Relaxed structures: Ag4Al

Hydrostatic pressure was applied to Ag4Al. The atoms and the lattice relaxed at each pressure.

Ag4Al (Immm), relaxed in AM05 (VASP):
{"group": "Immm", "cell": {"a": 2.899, "b": 3.895, "c": 14.447}, "sites": [["Ag", "4i", 0, 0, 0.1991], ["Ag", "4i", 0, 0, 0.4038], ["Al", "2a", 0, 0, 0]]}

Ag4Al (Immm), relaxed in GAM (VASP):
{"group": "Immm", "cell": {"a": 2.948, "b": 4.112, "c": 14.886}, "sites": [["Ag", "4i", 0, 0, 0.1978], ["Ag", "4i", 0, 0, 0.4043], ["Al", "2a", 0, 0, 0]]}

Ag4Al (Immm), relaxed in WC (SIESTA):
{"group": "Immm", "cell": {"a": 2.918, "b": 3.861, "c": 14.532}, "sites": [["Ag", "4i", 0, 0, 0.1993], ["Ag", "4i", 0, 0, 0.4033], ["Al", "2a", 0, 0, 0]]}

Ag4Al (Immm), at 5 GPa, relaxed in r2SCAN (our DFT code):
{"group": "Immm", "cell": {"a": 2.878, "b": 3.884, "c": 14.42}, "sites": [["Ag", "4i", 0, 0, 0.1989], ["Ag", "4i", 0, 0, 0.4041], ["Al", "2a", 0, 0, 0]]}

Ag4Al (Immm), at 5 GPa, relaxed in PBEsol (our DFT code):
{"group": "Immm", "cell": {"a": 2.876, "b": 3.815, "c": 14.325}, "sites": [["Ag", "4i", 0, 0, 0.1991], ["Ag", "4i", 0, 0, 0.404], ["Al", "2a", 0, 0, 0]]}

Ag4Al (Immm), at 5 GPa, relaxed in AM05 (VASP):
{"group": "Immm", "cell": {"a": 2.87, "b": 3.821, "c": 14.298}, "sites": [["Ag", "4i", 0, 0, 0.1991], ["Ag", "4i", 0, 0, 0.4039], ["Al", "2a", 0, 0, 0]]}

Ag4Al (Immm), at 5 GPa, relaxed in HSE06 (our DFT code):
{"group": "Immm", "cell": {"a": 2.901, "b": 3.908, "c": 14.449}, "sites": [["Ag", "4i", 0, 0, 0.1988], ["Ag", "4i", 0, 0, 0.4042], ["Al", "2a", 0, 0, 0]]}

Ag4Al (Immm), at 5 GPa, relaxed in WC (SIESTA):
{"group": "Immm", "cell": {"a": 2.894, "b": 3.778, "c": 14.434}, "sites": [["Ag", "4i", 0, 0, 0.1993], ["Ag", "4i", 0, 0, 0.4037], ["Al", "2a", 0, 0, 0]]}

Ag4Al (Immm), at 10 GPa, relaxed in r2SCAN (our DFT code):
{"group": "Immm", "cell": {"a": 2.851, "b": 3.827, "c": 14.272}, "sites": [["Ag", "4i", 0, 0, 0.1989], ["Ag", "4i", 0, 0, 0.4042], ["Al", "2a", 0, 0, 0]]}

Ag4Al (Immm), at 10 GPa, relaxed in PBEsol (our DFT code):
{"group": "Immm", "cell": {"a": 2.851, "b": 3.76, "c": 14.194}, "sites": [["Ag", "4i", 0, 0, 0.1991], ["Ag", "4i", 0, 0, 0.4041], ["Al", "2a", 0, 0, 0]]}

Ag4Al (Immm), at 10 GPa, relaxed in AM05 (VASP):
{"group": "Immm", "cell": {"a": 2.847, "b": 3.762, "c": 14.174}, "sites": [["Ag", "4i", 0, 0, 0.1991], ["Ag", "4i", 0, 0, 0.404], ["Al", "2a", 0, 0, 0]]}

Ag4Al (Immm), at 10 GPa, relaxed in HSE06 (our DFT code):
{"group": "Immm", "cell": {"a": 2.869, "b": 3.848, "c": 14.287}, "sites": [["Ag", "4i", 0, 0, 0.1988], ["Ag", "4i", 0, 0, 0.4042], ["Al", "2a", 0, 0, 0]]}

Ag4Al (Immm), at 10 GPa, relaxed in WC (SIESTA):
{"group": "Immm", "cell": {"a": 2.87, "b": 3.728, "c": 14.304}, "sites": [["Ag", "4i", 0, 0, 0.1992], ["Ag", "4i", 0, 0, 0.4039], ["Al", "2a", 0, 0, 0]]}

Ag4Al (Immm), at 15 GPa, relaxed in r2SCAN (our DFT code):
{"group": "Immm", "cell": {"a": 2.831, "b": 3.772, "c": 14.161}, "sites": [["Ag", "4i", 0, 0, 0.1989], ["Ag", "4i", 0, 0, 0.4043], ["Al", "2a", 0, 0, 0]]}

Ag4Al (Immm), at 15 GPa, relaxed in PBEsol (our DFT code):
{"group": "Immm", "cell": {"a": 2.83, "b": 3.714, "c": 14.082}, "sites": [["Ag", "4i", 0, 0, 0.199], ["Ag", "4i", 0, 0, 0.4042], ["Al", "2a", 0, 0, 0]]}

Ag4Al (Immm), at 15 GPa, relaxed in AM05 (VASP):
{"group": "Immm", "cell": {"a": 2.825, "b": 3.716, "c": 14.059}, "sites": [["Ag", "4i", 0, 0, 0.199], ["Ag", "4i", 0, 0, 0.4041], ["Al", "2a", 0, 0, 0]]}

Ag4Al (Immm), at 15 GPa, relaxed in GAM (VASP):
{"group": "Immm", "cell": {"a": 2.84, "b": 3.905, "c": 14.287}, "sites": [["Ag", "4i", 0, 0, 0.1985], ["Ag", "4i", 0, 0, 0.404], ["Al", "2a", 0, 0, 0]]}

Ag4Al (Immm), at 15 GPa, relaxed in HSE06 (our DFT code):
{"group": "Immm", "cell": {"a": 2.868, "b": 3.723, "c": 14.306}, "sites": [["Ag", "4i", 0, 0, 0.1988], ["Ag", "4i", 0, 0, 0.4048], ["Al", "2a", 0, 0, 0]]}

Ag4Al (Immm), at 15 GPa, relaxed in WC (SIESTA):
{"group": "Immm", "cell": {"a": 2.847, "b": 3.692, "c": 14.174}, "sites": [["Ag", "4i", 0, 0, 0.1992], ["Ag", "4i", 0, 0, 0.4039], ["Al", "2a", 0, 0, 0]]}
